Relaxed structures: In3GaTe2Se2

Superlattices of In3GaTe2Se2 and In3GaTe2S2 were built with (0001) interfaces. Each has n planes of Se and then n of S, and n was varied. Each stands free: its atoms and lattice relaxed, so the two kinds of layer share one in-plane lattice. The two pure crystals are given unstrained, in the same structure.

In3GaTe2SeS (P3m1), 1 + 1 superlattice, relaxed in rev-vdW-DF2 (VASP):
{"group": "P3m1", "cell": {"a": 4.1, "c": 16.992}, "sites": [["Ga", "1a", 0, 0, 0.1669], ["In", "1a", 0, 0, 0.3219], ["In", "1c", "2/3", "1/3", 0.6598], ["In", "1c", "2/3", "1/3", 0.8248], ["S", "1a", 0, 0, 0.5962], ["Se", "1c", "2/3", "1/3", 0.1046], ["Te", "1a", 0, 0, 0.9145], ["Te", "1c", "2/3", "1/3", 0.4113]]}

In3GaTe2SeS (P3m1), 2 + 2 superlattice, relaxed in r2SCAN+D3(BJ) (VASP):
{"group": "P3m1", "cell": {"a": 4.066, "c": 34.149}, "sites": [["Ga", "1a", 0, 0, 0.0857], ["Ga", "1a", 0, 0, 0.5788], ["In", "1a", 0, 0, 0.1621], ["In", "1a", 0, 0, 0.6553], ["In", "1c", "2/3", "1/3", 0.3322], ["In", "1c", "2/3", "1/3", 0.4137], ["In", "1c", "2/3", "1/3", 0.832], ["In", "1c", "2/3", "1/3", 0.9133], ["S", "1a", 0, 0, 0.3011], ["S", "1c", "2/3", "1/3", 0.5542], ["Se", "1a", 0, 0, 0.7955], ["Se", "1c", "2/3", "1/3", 0.0555], ["Te", "1a", 0, 0, 0.4577], ["Te", "1a", 0, 0, 0.9575], ["Te", "1c", "2/3", "1/3", 0.2061], ["Te", "1c", "2/3", "1/3", 0.6992]]}

In3GaTe2SeS (P3m1), 2 + 2 superlattice, relaxed in rev-vdW-DF2 (VASP):
{"group": "P3m1", "cell": {"a": 4.101, "c": 33.959}, "sites": [["Ga", "1a", 0, 0, 0.0852], ["Ga", "1a", 0, 0, 0.5781], ["In", "1a", 0, 0, 0.1627], ["In", "1a", 0, 0, 0.6559], ["In", "1c", "2/3", "1/3", 0.3316], ["In", "1c", "2/3", "1/3", 0.4142], ["In", "1c", "2/3", "1/3", 0.8316], ["In", "1c", "2/3", "1/3", 0.914], ["S", "1a", 0, 0, 0.2998], ["S", "1c", "2/3", "1/3", 0.5529], ["Se", "1a", 0, 0, 0.7941], ["Se", "1c", "2/3", "1/3", 0.054], ["Te", "1a", 0, 0, 0.459], ["Te", "1a", 0, 0, 0.9589], ["Te", "1c", "2/3", "1/3", 0.2074], ["Te", "1c", "2/3", "1/3", 0.7006]]}

In3GaTe2SeS (P3m1), 3 + 3 superlattice, relaxed in r2SCAN+D3(BJ) (VASP):
{"group": "P3m1", "cell": {"a": 4.067, "c": 51.184}, "sites": [["Ga", "1a", 0, 0, 0.0583], ["Ga", "1a", 0, 0, 0.387], ["Ga", "1a", 0, 0, 0.72], ["In", "1a", 0, 0, 0.1093], ["In", "1a", 0, 0, 0.4381], ["In", "1a", 0, 0, 0.771], ["In", "1c", "2/3", "1/3", 0.2227], ["In", "1c", "2/3", "1/3", 0.2771], ["In", "1c", "2/3", "1/3", 0.5511], ["In", "1c", "2/3", "1/3", 0.6055], ["In", "1c", "2/3", "1/3", 0.8893], ["In", "1c", "2/3", "1/3", 0.9436], ["S", "1a", 0, 0, 0.202], ["S", "1a", 0, 0, 0.5305], ["S", "1c", "2/3", "1/3", 0.3706], ["Se", "1a", 0, 0, 0.865], ["Se", "1c", "2/3", "1/3", 0.0382], ["Se", "1c", "2/3", "1/3", 0.6999], ["Te", "1a", 0, 0, 0.3065], ["Te", "1a", 0, 0, 0.6349], ["Te", "1a", 0, 0, 0.973], ["Te", "1c", "2/3", "1/3", 0.1386], ["Te", "1c", "2/3", "1/3", 0.4673], ["Te", "1c", "2/3", "1/3", 0.8003]]}

In3GaTe2SeS (P3m1), 3 + 3 superlattice, relaxed in rev-vdW-DF2 (VASP):
{"group": "P3m1", "cell": {"a": 4.102, "c": 50.905}, "sites": [["Ga", "1a", 0, 0, 0.058], ["Ga", "1a", 0, 0, 0.3865], ["Ga", "1a", 0, 0, 0.7198], ["In", "1a", 0, 0, 0.1098], ["In", "1a", 0, 0, 0.4383], ["In", "1a", 0, 0, 0.7715], ["In", "1c", "2/3", "1/3", 0.2223], ["In", "1c", "2/3", "1/3", 0.2774], ["In", "1c", "2/3", "1/3", 0.5508], ["In", "1c", "2/3", "1/3", 0.6059], ["In", "1c", "2/3", "1/3", 0.889], ["In", "1c", "2/3", "1/3", 0.9439], ["S", "1a", 0, 0, 0.2011], ["S", "1a", 0, 0, 0.5296], ["S", "1c", "2/3", "1/3", 0.3696], ["Se", "1a", 0, 0, 0.8639], ["Se", "1c", "2/3", "1/3", 0.0372], ["Se", "1c", "2/3", "1/3", 0.699], ["Te", "1a", 0, 0, 0.3073], ["Te", "1a", 0, 0, 0.6358], ["Te", "1a", 0, 0, 0.9739], ["Te", "1c", "2/3", "1/3", 0.1396], ["Te", "1c", "2/3", "1/3", 0.4681], ["Te", "1c", "2/3", "1/3", 0.8014]]}

In3GaTe2S2 (P3m1), relaxed in r2SCAN+D3(BJ) (VASP):
{"group": "P3m1", "cell": {"a": 4.027, "c": 16.931}, "sites": [["Ga", "1a", 0, 0, 0.1625], ["In", "1a", 0, 0, 0.3166], ["In", "1c", "2/3", "1/3", 0.6623], ["In", "1c", "2/3", "1/3", 0.8264], ["S", "1a", 0, 0, 0.5981], ["S", "1c", "2/3", "1/3", 0.1112], ["Te", "1a", 0, 0, 0.9166], ["Te", "1c", "2/3", "1/3", 0.4064]]}

In3GaTe2S2 (P3m1), relaxed in rev-vdW-DF2 (VASP):
{"group": "P3m1", "cell": {"a": 4.059, "c": 16.859}, "sites": [["Ga", "1a", 0, 0, 0.1614], ["In", "1a", 0, 0, 0.3177], ["In", "1c", "2/3", "1/3", 0.6614], ["In", "1c", "2/3", "1/3", 0.8274], ["S", "1a", 0, 0, 0.5956], ["S", "1c", "2/3", "1/3", 0.1087], ["Te", "1a", 0, 0, 0.9189], ["Te", "1c", "2/3", "1/3", 0.409]]}
